Relaxed structures: Cu

The outermost plane of Cu on both faces of a (110) film of Cu was replaced by Fe, Ni or Rh. The film has 8 atoms in its cell. They relaxed, at the in-plane lattice that an earlier step gave it.

A (110) film of Cu, about 10 Å thick, relaxed in PBEsol (Quantum ESPRESSO):
8
Lattice="2.5165 0 0 0 3.5589 0 0 0 21.8062" pbc="T T F"
Cu 1.258 1.779 6.555
Cu 0 0 7.7
Cu 1.258 1.779 9.019
Cu 0 0 10.26
Cu 1.258 1.779 11.546
Cu 0 0 12.787
Cu 1.258 1.779 14.107
Cu 0 0 15.251

A (110) film of Cu, about 10 Å thick, with Fe for the outermost Cu, spin-polarized, relaxed in PBEsol (Quantum ESPRESSO):
8
Lattice="2.5165 0 0 0 3.5589 0 0 0 21.69" pbc="T T F"
Fe 1.258 1.779 6.464
Cu 0 0 7.633
Cu 1.258 1.779 8.958
Cu 0 0 10.204
Cu 1.258 1.779 11.486
Cu 0 0 12.732
Cu 1.258 1.779 14.057
Fe 0 0 15.226

A (110) film of Cu, about 10 Å thick, with Ni for the outermost Cu, spin-polarized, relaxed in PBEsol (Quantum ESPRESSO):
8
Lattice="2.5165 0 0 0 3.5589 0 0 0 21.69" pbc="T T F"
Ni 1.258 1.779 6.576
Cu 0 0 7.642
Cu 1.258 1.779 8.961
Cu 0 0 10.219
Cu 1.258 1.779 11.471
Cu 0 0 12.729
Cu 1.258 1.779 14.048
Ni 0 0 15.115

A (110) film of Cu, about 10 Å thick, with Rh for the outermost Cu, relaxed in PBEsol (Quantum ESPRESSO):
8
Lattice="2.5165 0 0 0 3.5589 0 0 0 21.69" pbc="T T F"
Rh 1.258 1.779 6.358
Cu 0 0 7.686
Cu 1.258 1.779 8.947
Cu 0 0 10.227
Cu 1.258 1.779 11.463
Cu 0 0 12.743
Cu 1.258 1.779 14.004
Rh 0 0 15.332
